Relaxed structures: Zn2Ga3AlO8

In Zn2Ga3AlO8, every Ga atom was replaced by Sc or In. Each began in the structure of Zn2Ga3AlO8, and the atoms and the lattice relaxed within its symmetry.

Zn2Sc3AlO8 (R-3m), relaxed in r2SCAN (VASP):
{"group": "R-3m", "cell": {"a": 6.121, "c": 14.665}, "sites": [["Al", "3a", 0, 0, 0], ["O", "6c", 0, 0, 0.2411], ["O", "18h", 0.0357, 0.5178, 0.7465], ["Sc", "9d", 0, 0.5, 0.5], ["Zn", "6c", 0, 0, 0.3745]]}

Zn2In3AlO8 (R-3m), relaxed in r2SCAN (VASP):
{"group": "R-3m", "cell": {"a": 6.21, "c": 15.024}, "sites": [["Al", "3a", 0, 0, 0], ["In", "9d", 0, 0.5, 0.5], ["O", "6c", 0, 0, 0.2438], ["O", "18h", 0.0345, 0.5173, 0.7435], ["Zn", "6c", 0, 0, 0.374]]}

Zn2In3AlO8 (R-3m), relaxed in PBEsol (VASP):
{"group": "R-3m", "cell": {"a": 6.204, "c": 15.029}, "sites": [["Al", "3a", 0, 0, 0], ["In", "9d", 0, 0.5, 0.5], ["O", "6c", 0, 0, 0.2442], ["O", "18h", 0.0336, 0.5168, 0.7435], ["Zn", "6c", 0, 0, 0.3744]]}

Zn2Sc3AlO8 (R-3m), held on the lattice of Zn2Ga3AlO8, relaxed in r2SCAN (VASP):
{"group": "R-3m", "cell": {"a": 5.874, "c": 14.264}, "sites": [["Al", "3a", 0, 0, 0], ["O", "6c", 0, 0, 0.2432], ["O", "18h", 0.0324, 0.5162, 0.7454], ["Sc", "9d", 0, 0.5, 0.5], ["Zn", "6c", 0, 0, 0.3763]]}
